Relaxed structures: HgZnSeTe

In HgZnSeTe, one Zn atom in 7 was replaced by Ga or In. All runs used one cell of 28 atoms, in which the atoms and the lattice relaxed.

Ga substituting for Zn in HgZnSeTe (R3m), 1 in 7, spin-polarized, relaxed in PBE (VASP):
{"group": "R3", "cell": {"a": 11.674, "c": 21.677}, "sites": [["Ga", "3a", 0, 0, 0.3846], ["Hg", "3a", 0, 0, 0.8991], ["Hg", "9b", 0.0475, 0.2399, 0.5664], ["Hg", "9b", 0.1428, 0.717, 0.8994], ["Se", "3a", 0, 0, 0.0233], ["Se", "9b", 0.0443, 0.237, 0.6906], ["Se", "9b", 0.1335, 0.7173, 0.0235], ["Te", "3a", 0, 0, 0.5119], ["Te", "9b", 0.0489, 0.2375, 0.1782], ["Te", "9b", 0.1438, 0.7152, 0.5105], ["Zn", "9b", 0.0447, 0.2337, 0.0547], ["Zn", "9b", 0.1423, 0.7084, 0.3872]]}

In substituting for Zn in HgZnSeTe (R3m), 1 in 7, spin-polarized, relaxed in PBE (VASP):
{"group": "R3", "cell": {"a": 11.73, "c": 21.738}, "sites": [["Hg", "3a", 0, 0, 0.3276], ["Hg", "9b", 0.0475, 0.2417, 0.9963], ["Hg", "9b", 0.1409, 0.7175, 0.3259], ["In", "3a", 0, 0, 0.8116], ["Se", "3a", 0, 0, 0.4518], ["Se", "9b", 0.0428, 0.2373, 0.12], ["Se", "9b", 0.1256, 0.7194, 0.4503], ["Te", "3a", 0, 0, 0.9459], ["Te", "9b", 0.0489, 0.2375, 0.6072], ["Te", "9b", 0.1461, 0.7174, 0.9388], ["Zn", "9b", 0.0438, 0.2315, 0.4837], ["Zn", "9b", 0.1421, 0.7056, 0.8156]]}
